Relaxed structures: Cu2ZnSnSe4

Shear strain was applied to Cu2ZnSnSe4 between [110] and [001]. The strain is the decrease of the right angle between them, in hundredths of a radian. Only the atoms relaxed in the strained cells.

Cu2ZnSnSe4 (I-42m), relaxed in SG4 (VASP):
{"group": "I-42m", "cell": {"a": 5.659, "c": 11.31}, "sites": [["Cu", "4d", 0, 0.5, 0.25], ["Se", "8i", 0.2398, 0.2398, 0.864], ["Sn", "2b", 0, 0, 0.5], ["Zn", "2a", 0, 0, 0]]}

Cu2ZnSnSe4 (I-42m), +2.25% shear strain between [110] and [001], relaxed in r2SCAN (VASP):
{"group": "Cm", "cell": {"a": 8.048, "b": 8.048, "c": 6.912, "beta": 124.3}, "sites": [["Cu", "4b", 0.4984, 0.2498, 0.5], ["Se", "2a", 0.1088, 0, 0.7317], ["Se", "2a", 0.1262, 0.5, 0.7315], ["Se", "4b", 0.1356, 0.2411, 0.2684], ["Sn", "2a", 0.4987, 0, 0.0002], ["Zn", "2a", 0.4985, 0.5, 0.9998]]}

Cu2ZnSnSe4 (I-42m), +2.25% shear strain between [110] and [001], relaxed in PBEsol (VASP):
{"group": "Cm", "cell": {"a": 8.013, "b": 8.012, "c": 6.862, "beta": 124.42}, "sites": [["Cu", "4b", 0.4982, 0.2498, 0.5], ["Se", "2a", 0.1054, 0, 0.728], ["Se", "2a", 0.126, 0.5, 0.7278], ["Se", "4b", 0.1375, 0.2396, 0.272], ["Sn", "2a", 0.4987, 0, 0.0001], ["Zn", "2a", 0.4986, 0.5, 0]]}

Cu2ZnSnSe4 (I-42m), +2.25% shear strain between [110] and [001], relaxed in SG4 (VASP):
{"group": "Cm", "cell": {"a": 8.003, "b": 8.003, "c": 6.854, "beta": 124.42}, "sites": [["Cu", "4b", 0.4981, 0.2498, 0.5], ["Se", "2a", 0.1057, 0, 0.7282], ["Se", "2a", 0.126, 0.5, 0.7279], ["Se", "4b", 0.1375, 0.2398, 0.2719], ["Sn", "2a", 0.4987, 0, 0.0001], ["Zn", "2a", 0.4985, 0.5, 0]]}

Cu2ZnSnSe4 (I-42m), +4.5% shear strain between [110] and [001], relaxed in r2SCAN (VASP):
{"group": "Cm", "cell": {"a": 8.05, "b": 8.048, "c": 6.839, "beta": 123.44}, "sites": [["Cu", "4b", 0.4966, 0.2498, 0.5002], ["Se", "2a", 0.1106, 0, 0.7318], ["Se", "2a", 0.1276, 0.5, 0.7312], ["Se", "4b", 0.137, 0.2411, 0.2682], ["Sn", "2a", 0.4974, 0, 0.0005], ["Zn", "2a", 0.4971, 0.5, 0.9997]]}

Cu2ZnSnSe4 (I-42m), +4.5% shear strain between [110] and [001], relaxed in PBEsol (VASP):
{"group": "Cm", "cell": {"a": 8.014, "b": 8.012, "c": 6.789, "beta": 123.56}, "sites": [["Cu", "4b", 0.4966, 0.2496, 0.5001], ["Se", "2a", 0.1071, 0, 0.7281], ["Se", "2a", 0.1274, 0.5, 0.7276], ["Se", "4b", 0.139, 0.2395, 0.2719], ["Sn", "2a", 0.4973, 0, 0.0004], ["Zn", "2a", 0.4969, 0.5, 0]]}

Cu2ZnSnSe4 (I-42m), +4.5% shear strain between [110] and [001], relaxed in SG4 (VASP):
{"group": "Cm", "cell": {"a": 8.005, "b": 8.003, "c": 6.78, "beta": 123.56}, "sites": [["Cu", "4b", 0.4964, 0.2496, 0.5001], ["Se", "2a", 0.1075, 0, 0.7282], ["Se", "2a", 0.1275, 0.5, 0.7276], ["Se", "4b", 0.139, 0.2397, 0.2718], ["Sn", "2a", 0.4974, 0, 0.0004], ["Zn", "2a", 0.4968, 0.5, 0]]}

Cu2ZnSnSe4 (I-42m), +6.75% shear strain between [110] and [001], relaxed in r2SCAN (VASP):
{"group": "Cm", "cell": {"a": 8.052, "b": 8.048, "c": 6.765, "beta": 122.56}, "sites": [["Cu", "4b", 0.495, 0.2497, 0.5001], ["Se", "2a", 0.1124, 0, 0.7319], ["Se", "2a", 0.1289, 0.5, 0.7309], ["Se", "4b", 0.1385, 0.241, 0.268], ["Sn", "2a", 0.4962, 0, 0.001], ["Zn", "2a", 0.4955, 0.5, 0.9999]]}

Cu2ZnSnSe4 (I-42m), +6.75% shear strain between [110] and [001], relaxed in PBEsol (VASP):
{"group": "Cm", "cell": {"a": 8.017, "b": 8.012, "c": 6.715, "beta": 122.68}, "sites": [["Cu", "4b", 0.495, 0.2494, 0.5001], ["Se", "2a", 0.1087, 0, 0.728], ["Se", "2a", 0.1289, 0.5, 0.7273], ["Se", "4b", 0.1405, 0.2394, 0.2718], ["Sn", "2a", 0.496, 0, 0.0009], ["Zn", "2a", 0.4953, 0.5, 0]]}

Cu2ZnSnSe4 (I-42m), +6.75% shear strain between [110] and [001], relaxed in SG4 (VASP):
{"group": "Cm", "cell": {"a": 8.007, "b": 8.003, "c": 6.707, "beta": 122.69}, "sites": [["Cu", "4b", 0.4947, 0.2494, 0.5002], ["Se", "2a", 0.1093, 0, 0.7282], ["Se", "2a", 0.129, 0.5, 0.7273], ["Se", "4b", 0.1405, 0.2396, 0.2716], ["Sn", "2a", 0.4961, 0, 0.0009], ["Zn", "2a", 0.4952, 0.5, 0]]}
